Computed properties of NbMoPtAl5 (Pmm2)

The starting structure is that of NbMoAl6 (P4/mmm), with 1/6 of the Al replaced by Pt in one ordered arrangement.

r2SCAN: meta-GGA DFT (our DFT code), gave the structure
PBEsol: plane-wave DFT (our DFT code), relaxed for itself

Computing times, on virtual CPUs of a shared AMD EPYC server
Method | k-points | One run
r2SCAN (our DFT code) | 10×9×4 | 73 s on 1 CPU
PBEsol (our DFT code) | 10×9×4 | 46 s on 1 CPU
TPSS (VASP) | 10×9×4 | not given
rMS-RPBEl (VASP) | 10×9×4 | not given
HSE06 (our DFT code) | 8×7×3 | 93 s on 2 CPUs
One run is the wall time to compute the 8-atom cell from scratch, at fixed geometry with those k-points, plus any analysis of its bands, orbitals and charges, which differs between methods.

The resistivity is only the part that phonons cause in a perfect, ordered crystal, by the Boltzmann equation with harmonic phonons and no thermal expansion. In tests, half of 74 compounds measured 1.1 to 2 times r2SCAN's value, or 1.2 to 2.1 times PBEsol's, in part from their defects. A quarter measured more, carbides often several times as much, and a few about a third less than was computed. Spin-orbit coupling is left out, and can matter with Pt: in tests with Ta, W, Re, Ir and Pt, leaving it out put the resistivity 4 to 36% low. The mean over directions is the inverse of the mean conductivity, and is near a polycrystal's value.

Method | Formation energy (eV/atom) | Volume per atom (Å³) | Resistivity from phonons at 300 K (mean over directions), in μΩ cm | Bulk modulus (GPa)
r2SCAN | −0.520 | 15.30 | 55.2 | n/a
PBEsol | −0.473 | 15.17 | 54.3 | 157

It has no band gap in r2SCAN. It has none in HSE06 either.

At 0 K, r2SCAN finds no imaginary vibration in a supercell of 256 atoms.

data_NbMoPtAl5
_symmetry_space_group_name_H-M 'Pmm2'
_symmetry_Int_Tables_number 25
_cell_length_a 3.694
_cell_length_b 3.788
_cell_length_c 8.748
_cell_angle_alpha 90
_cell_angle_beta 90
_cell_angle_gamma 90
loop_
_atom_site_label
_atom_site_fract_x
_atom_site_fract_y
_atom_site_fract_z
Al1 0.5 0.5 0.0215
Al2 0 0 0.4752
Al3 0.5 0 0.7561
Al4 0.5 0 0.2454
Al5 0 0.5 0.7548
Nb1 0.5 0.5 0.511
Mo1 0 0 0.9889
Pt1 0 0.5 0.2471